Computed properties of RuMoCN (R3m)

RuMoCN was modelled from RuZrCN (R3m; itself made from HfZrCN by substitution) by replacing Zr by Mo.

How was it computed?
VASP relaxed the cell in PBEsol, with PBE PAW potentials (C, N, Mo_sv, Ru_pv), a 520 eV cutoff, Gaussian smearing of 0.1 eV.

Computing times, on virtual CPUs of a shared server
Method | k-points | One run
PBEsol (VASP) | 13×13×13 | 1.8 min on 1 CPU
SCAN (VASP) | 13×13×13 | 5.6 min on 1 CPU
One run is the wall time to compute the 4-atom cell from scratch, at fixed geometry with those k-points, plus any analysis of its bands, orbitals and charges, which differs between methods.

A machine-learned potential finds that this structure, once disturbed, distorts and gains at least 152 meV per atom. The formation energy's elemental references include diamond-cubic C. The plasma energy is the unscreened one, from the bands' slopes on the Fermi surface, which was sampled on a fine grid of its own, and not on the k-mesh. It is not the plasmon's energy, which is shifted by transitions between bands. Among metals that have been measured, Drude fits to optical data mostly come within 10% of such values for simple and noble metals. They are up to about 40% lower for transition metals and their compounds, and lower still for strongly correlated ones. The mean over directions is a root mean square. The product ρλ of resistivity and mean free path follows from the Fermi surface alone, which was sampled on a fine grid of its own, and not on the k-mesh. It assumes one mean free path λ for all electrons, and gives neither ρ nor λ by itself. The smaller it is, the less resistivity a thin film's or wire's surfaces add. As a guide to real films it is rough: among metals that have been measured, fits to resistivity against thickness match it for some, and are larger for most, at times tenfold. The mean over directions is a harmonic one.

What does the calculation predict?
Property | PBEsol
Formation energy (eV/atom) | 0.184
Volume per atom (Å³) | 10.14
Drude plasma energy (mean over directions), in eV | 4.03
Resistivity times mean free path, ρλ (mean over directions), in 10⁻¹⁶ Ω m² | 8.6

It has no band gap in PBEsol, and the states at the Fermi level are mainly Mo d and Ru d. The machine-learned potential SevenNet-l3i5 has no result, as it relaxes the crystal to another structure.

What is known of its stability?
In PBEsol it is unstable against its elements.

Where are the atoms?
data_RuMoCN
_symmetry_space_group_name_H-M 'R3m'
_symmetry_Int_Tables_number 160
_cell_length_a 3.126
_cell_length_b 3.126
_cell_length_c 14.378
_cell_angle_alpha 90
_cell_angle_beta 90
_cell_angle_gamma 120
loop_
_atom_site_label
_atom_site_fract_x
_atom_site_fract_y
_atom_site_fract_z
C1 0 0 0.2597
N1 0 0 0.7583
Mo1 0 0 0.5004
Ru1 0 0 0.9816